Orthorhombic Y2PdSn from first principles

Y2PdSn was built from Y2PdGe (Amm2) by replacing Ge by Sn.

Structure relaxed by r2SCAN in our DFT code. Relaxed separately: the hybrid HSE06 (our DFT code).

Computing times, on virtual CPUs of a shared AMD EPYC server
Method | k-points | One run
r2SCAN (our DFT code) | 9×11×11 | 98 s on 1 CPU
SCAN (VASP) | 9×11×11 | not given
OFR2 (VASP) | 9×11×11 | not given
HSE06 (our DFT code) | 7×9×9 | 65 s on 6 CPUs
PBEsol+DMFT (w2dynamics) | 10×8×10 | not given
One run is the wall time to compute the 4-atom cell from scratch, at fixed geometry with those k-points, plus any analysis of its bands, orbitals and charges, which differs between methods. DMFT's k-points and times are for primitive cells, which can have fewer atoms, and one run covers its bands and all the iterations of its loop.

The plasma energy is the unscreened one, from the bands' slopes on the Fermi surface, which was sampled on a fine grid of its own, and not on the k-mesh. It is not the plasmon's energy, which is shifted by transitions between bands. Among metals that have been measured, Drude fits to optical data mostly come within 10% of such values for simple and noble metals. They are up to about 40% lower for transition metals and their compounds, and lower still for strongly correlated ones. The mean over directions is a root mean square. The resistivity is only the part that phonons cause in a perfect, ordered crystal, by the Boltzmann equation with harmonic phonons and no thermal expansion. In tests, half of 74 compounds measured 1.1 to 2 times r2SCAN's value, or 1.2 to 2.1 times PBEsol's, in part from their defects. A quarter measured more, carbides often several times as much, and a few about a third less than was computed. The mean over directions is the inverse of the mean conductivity, and is near a polycrystal's value. HSE06 tends to make a metal's bands too wide and its moments too large, so a GGA is often nearer to measurement.

The crystal is orthorhombic (Amm2). Its primitive cell in fractional coordinates:
a, b, c = 4.449, 5.96, 5.96 Å; α, β, γ = 39.59°, 90°, 90°
Sn 0.5 0.4398 0.4398
Y 0 0.0052 0.0052
Y 0.5 0.7211 0.7211
Pd 0 0.2764 0.2764

Method | Formation energy (eV/atom) | Volume per atom (Å³) | Resistivity from phonons at 300 K (mean over directions), in μΩ cm | Drude plasma energy (mean over directions), in eV
r2SCAN | −0.882 | 25.17 | 51.5 | 2.84
HSE06 | −0.955 | 25.18 | n/a | n/a

It has no band gap in r2SCAN. It has none in HSE06 either. Dynamical mean-field theory (PBEsol+DMFT in w2dynamics; U = 5.1 eV and J = 0.7 eV on Pd d) describes the paramagnet at 600 K. Such results depend on U and J. The paramagnet is a Fermi liquid. It has a mass enhancement of 1.0 and no large unscreened d moment.

At 0 K, r2SCAN finds no imaginary vibration in a supercell of 192 atoms, though the machine-learned potential MACE-MPA-0 finds a vibration that is very soft or unstable.